Crystal record: NaLiHfMoO6 (R3)

NaLiHfMoO6 was derived from Li2TiMoO6 (R3; itself made from LiNbO3 by substitution) by replacing 50% of the Li by Na in an ordered pattern, then replacing Ti by Hf.

Structure relaxed by PBEsol in the program VASP. Also run on that structure: mBJ (VASP). Relaxed separately: the machine-learned potential PET-MAD-S 1.6+D3(BJ).

Computing times, on virtual CPUs of a shared server
Method | k-points | One run
PBEsol (VASP) | 6×6×6 | 2.2 min on 1 CPU
mBJ (VASP) | 6×6×6 | 6.2 min on 2 CPUs
PET-MAD-S 1.6+D3(BJ) | n/a | under 1 s on 1 CPU
One run is the wall time to compute the 10-atom cell from scratch, at fixed geometry with those k-points, plus any analysis of its bands, orbitals and charges, which differs between methods.

A static permittivity above about 25 can be sensitive to the pseudopotential for Hf. Programs then differ by 10 to 40%, and two that agree can share an error.

Band gap (eV): PBEsol gives 2.24, mBJ gives 2.98
Formation energy (eV/atom): PBEsol gives −2.534
Volume per atom (Å³): PBEsol gives 11.45, PET-MAD-S 1.6+D3(BJ) gives 11.39
Mean static permittivity: PBEsol gives 41.8
Bulk modulus (GPa): PET-MAD-S 1.6+D3(BJ) gives 99
Mean electronic permittivity: PBEsol gives 5.65
Highest TO phonon at Γ (cm⁻¹): PBEsol gives 888, PET-MAD-S 1.6+D3(BJ) gives 890

In PBEsol the gap is nearly direct; the valence edge is mainly O p; the conduction edge is mainly Mo d.

At 0 K, PBEsol finds no imaginary vibration at the zone centre.

{"space_group": "R3 (No. 146, hexagonal axes)", "abc_angstrom": [5.389, 5.389, 13.657], "angles": [90, 90, 120], "sites": [["Na", "3a", 0, 0, 0.2571], ["Li", "3a", 0, 0, 0.7921], ["O", "9b", 0.0621, 0.3218, 0.0655], ["O", "9b", 0.5921, 0.0239, 0.2349], ["Hf", "3a", 0, 0, 0.4961], ["Mo", "3a", 0, 0, 0.9969]]}

Na has 6 O at 2.29 to 2.57 Å; Li has 6 O at 2.12 to 2.31 Å; Hf has 6 O at 1.98 to 2.15 Å.